ZrMoCoSi2 (I-4m2)

The starting structure is that of Co2ZrSi2 (I4/mmm), with 1/2 of the Co replaced by Mo in one ordered arrangement.

Method
The geometry is from PBEsol (VASP, 450 eV cutoff) under symmetry constraints. Single-point runs followed with LAK (VASP). Values from the machine-learned potential MACE-MPA-0 follow a separate relaxation.

Computing times, on virtual CPUs of a shared Intel Xeon server
Method | k-points | One run
PBEsol (VASP) | 10×10×10 | 3.1 min on 1 CPU
LAK (VASP) | 10×10×10 | 11 min on 2 CPUs
MACE-MPA-0 | n/a | under 1 s on 1 CPU
One run is the wall time to compute the 5-atom cell from scratch, at fixed geometry with those k-points, plus any analysis of its bands, orbitals and charges, which differs between methods.

A machine-learned potential finds that this structure, once disturbed, distorts and gains at least 7 meV per atom. The density of states is a broadened average over interpolated bands, and can be 20% or more from the value at the Fermi level itself. Bulk ZrMoCoSi2 was computed with parallel spins. At its relaxed geometry under PBEsol, the lower of two antiparallel starts ends within 15 meV per magnetic atom, so the true order is left open.

Structure
The crystal is tetragonal (I-4m2). Its primitive cell in extended XYZ format, in Å:
5
Lattice="0 -3.7447 0 -3.7447 0 0 1.8723 1.8723 -5.3038" pbc="T T T"
Si -1.872 -1.872 -1.152
Si 0 0 -4.152
Co 0 -1.872 -2.652
Zr 0 0 0
Mo -1.872 0 -2.652

Stability
At 0 K, MACE-MPA-0 finds it unstable, with imaginary vibration in a supercell of 40 atoms (down to 29i cm⁻¹).

Properties
Property | PBEsol | MACE-MPA-0 | LAK
Formation energy (eV/atom) | −0.494 | −0.492 | n/a
Spin moment per atom (μB) | 0.19 | n/a | 0.54
Volume per atom (Å³) | 14.87 | 15.24 | n/a
Bulk modulus (GPa) | n/a | 177 | n/a
Density of states at E_F (states/eV per atom) | 0.97 | n/a | 0.63

It has no band gap in PBEsol, and the states at the Fermi level are mainly Co d and Mo d.